Relaxed structures: Si2GeSn

In Si2GeSn, a fraction x of the Sn atoms was replaced by C. Every composition used one cell of 8 atoms with 2 of these sites, and the atoms and the lattice relaxed.

Si2GeSn (Cm), relaxed in LDA (CP2K):
{"group": "Cm", "cell": {"a": 14.523, "b": 4.024, "c": 6.604, "beta": 96.29}, "sites": [["Ge", "2a", 0.227, 0.5, 0.5856], ["Ge", "2a", 0.4405, 0, 0.3686], ["Si", "2a", 0.0549, 0, 0.8481], ["Si", "2a", 0.0616, 0.5, 0.6524], ["Si", "2a", 0.2758, 0, 0.4316], ["Si", "2a", 0.2854, 0.5, 0.9302], ["Sn", "2a", 0.2099, 0, 0.0624], ["Sn", "2a", 0.4449, 0.5, 0.1212]]}

Si4Ge2SnC (Cm), relaxed in r2SCAN (our DFT code):
{"group": "Cm", "cell": {"a": 13.36, "b": 3.804, "c": 6.324, "beta": 93.38}, "sites": [["C", "2a", 0.4382, 0.5, 0.0916], ["Ge", "2a", 0.2408, 0.5, 0.6181], ["Ge", "2a", 0.4507, 0, 0.2841], ["Si", "2a", 0.0279, 0, 0.868], ["Si", "2a", 0.0544, 0.5, 0.6454], ["Si", "2a", 0.288, 0, 0.4367], ["Si", "2a", 0.3053, 0.5, 0.9719], ["Sn", "2a", 0.1947, 0, 0.0843]]}

Si4Ge2SnC (Cm), relaxed in PBEsol (our DFT code):
{"group": "Cm", "cell": {"a": 13.314, "b": 3.776, "c": 6.285, "beta": 93.26}, "sites": [["C", "2a", 0.4386, 0.5, 0.092], ["Ge", "2a", 0.2405, 0.5, 0.6205], ["Ge", "2a", 0.453, 0, 0.2774], ["Si", "2a", 0.0263, 0, 0.8633], ["Si", "2a", 0.054, 0.5, 0.641], ["Si", "2a", 0.2916, 0, 0.4388], ["Si", "2a", 0.3049, 0.5, 0.9767], ["Sn", "2a", 0.1912, 0, 0.0903]]}

Si4Ge2SnC (Cm), relaxed in HSE06 (our DFT code):
{"group": "Cm", "cell": {"a": 13.353, "b": 3.791, "c": 6.313, "beta": 93.56}, "sites": [["C", "2a", 0.4392, 0.5, 0.0942], ["Ge", "2a", 0.2412, 0.5, 0.619], ["Ge", "2a", 0.4497, 0, 0.2848], ["Si", "2a", 0.0278, 0, 0.8685], ["Si", "2a", 0.0546, 0.5, 0.6449], ["Si", "2a", 0.2865, 0, 0.4343], ["Si", "2a", 0.3059, 0.5, 0.9733], ["Sn", "2a", 0.1951, 0, 0.081]]}

Si4Ge2SnC (Cm), relaxed in LDA (CP2K):
{"group": "Cm", "cell": {"a": 13.166, "b": 3.741, "c": 6.242, "beta": 93.35}, "sites": [["C", "2a", 0.4381, 0.5, 0.0926], ["Ge", "2a", 0.2411, 0.5, 0.6189], ["Ge", "2a", 0.4518, 0, 0.2814], ["Si", "2a", 0.0273, 0, 0.8668], ["Si", "2a", 0.0541, 0.5, 0.6427], ["Si", "2a", 0.2895, 0, 0.437], ["Si", "2a", 0.3045, 0.5, 0.9736], ["Sn", "2a", 0.1937, 0, 0.0871]]}

Si2GeC (Cm), relaxed in r2SCAN (our DFT code):
{"group": "Cm", "cell": {"a": 12.069, "b": 3.512, "c": 6.044, "beta": 96.92}, "sites": [["C", "2a", 0.2139, 0, 0.0532], ["C", "2a", 0.4457, 0.5, 0.1177], ["Ge", "2a", 0.2344, 0.5, 0.5899], ["Ge", "2a", 0.4466, 0, 0.3104], ["Si", "2a", 0.0498, 0.5, 0.6718], ["Si", "2a", 0.0579, 0, 0.9196], ["Si", "2a", 0.2599, 0, 0.3622], ["Si", "2a", 0.2917, 0.5, 0.9751]]}

Si2GeC (Cm), relaxed in PBEsol (our DFT code):
{"group": "Cm", "cell": {"a": 11.972, "b": 3.493, "c": 6.068, "beta": 96.81}, "sites": [["C", "2a", 0.2138, 0, 0.0523], ["C", "2a", 0.4461, 0.5, 0.1183], ["Ge", "2a", 0.2359, 0.5, 0.5931], ["Ge", "2a", 0.4476, 0, 0.3075], ["Si", "2a", 0.0486, 0.5, 0.6699], ["Si", "2a", 0.0577, 0, 0.9201], ["Si", "2a", 0.2592, 0, 0.3603], ["Si", "2a", 0.2911, 0.5, 0.9786]]}

Si2GeC (Cm), relaxed in HSE06 (our DFT code):
{"group": "Cm", "cell": {"a": 12.047, "b": 3.502, "c": 6.045, "beta": 96.99}, "sites": [["C", "2a", 0.2139, 0, 0.0527], ["C", "2a", 0.446, 0.5, 0.1184], ["Ge", "2a", 0.2347, 0.5, 0.5906], ["Ge", "2a", 0.4466, 0, 0.3092], ["Si", "2a", 0.0497, 0.5, 0.6717], ["Si", "2a", 0.0578, 0, 0.9195], ["Si", "2a", 0.2598, 0, 0.3615], ["Si", "2a", 0.2916, 0.5, 0.9764]]}

Si2GeC (Cm), relaxed in LDA (CP2K):
{"group": "Cm", "cell": {"a": 11.885, "b": 3.464, "c": 5.997, "beta": 96.8}, "sites": [["C", "2a", 0.214, 0, 0.0525], ["C", "2a", 0.446, 0.5, 0.1192], ["Ge", "2a", 0.2349, 0.5, 0.5909], ["Ge", "2a", 0.4473, 0, 0.3091], ["Si", "2a", 0.0488, 0.5, 0.6704], ["Si", "2a", 0.0578, 0, 0.9205], ["Si", "2a", 0.2597, 0, 0.3613], ["Si", "2a", 0.2915, 0.5, 0.976]]}
